Relaxed structures: AuAgBrI

In AuAgBrI, every Au atom was replaced by In or Hg. Each began in the structure of AuAgBrI, and the atoms and the lattice relaxed within its symmetry.

AuAgBrI (P3m1), unstable to distortion according to a learned potential, relaxed in PBE+D3(BJ) (VASP):
{"group": "P3m1", "cell": {"a": 4.306, "c": 21.254}, "sites": [["Ag", "1a", 0, 0, 0.4499], ["Ag", "1b", "1/3", "2/3", 0.0576], ["Ag", "1c", "2/3", "1/3", 0.7107], ["Au", "1a", 0, 0, 0.1236], ["Au", "1a", 0, 0, 0.7781], ["Au", "1b", "1/3", "2/3", 0.3803], ["Br", "1a", 0, 0, 0.3193], ["Br", "1b", "1/3", "2/3", 0.1886], ["Br", "1b", "1/3", "2/3", 0.5086], ["I", "1a", 0, 0, 0.6439], ["I", "1a", 0, 0, 0.9911], ["I", "1c", "2/3", "1/3", 0.8482]]}

HgAgBrI (P3m1), held on the lattice of AuAgBrI, relaxed in PBE+D3(BJ) (VASP):
{"group": "P3m1", "cell": {"a": 4.307, "c": 21.254}, "sites": [["Ag", "1a", 0, 0, 0.4566], ["Ag", "1b", "1/3", "2/3", 0.0516], ["Ag", "1c", "2/3", "1/3", 0.7016], ["Br", "1a", 0, 0, 0.3092], ["Br", "1b", "1/3", "2/3", 0.1987], ["Br", "1b", "1/3", "2/3", 0.5186], ["Hg", "1a", 0, 0, 0.1302], ["Hg", "1a", 0, 0, 0.7798], ["Hg", "1b", "1/3", "2/3", 0.3774], ["I", "1a", 0, 0, 0.635], ["I", "1a", 0, 0, 0.9819], ["I", "1c", "2/3", "1/3", 0.8594]]}
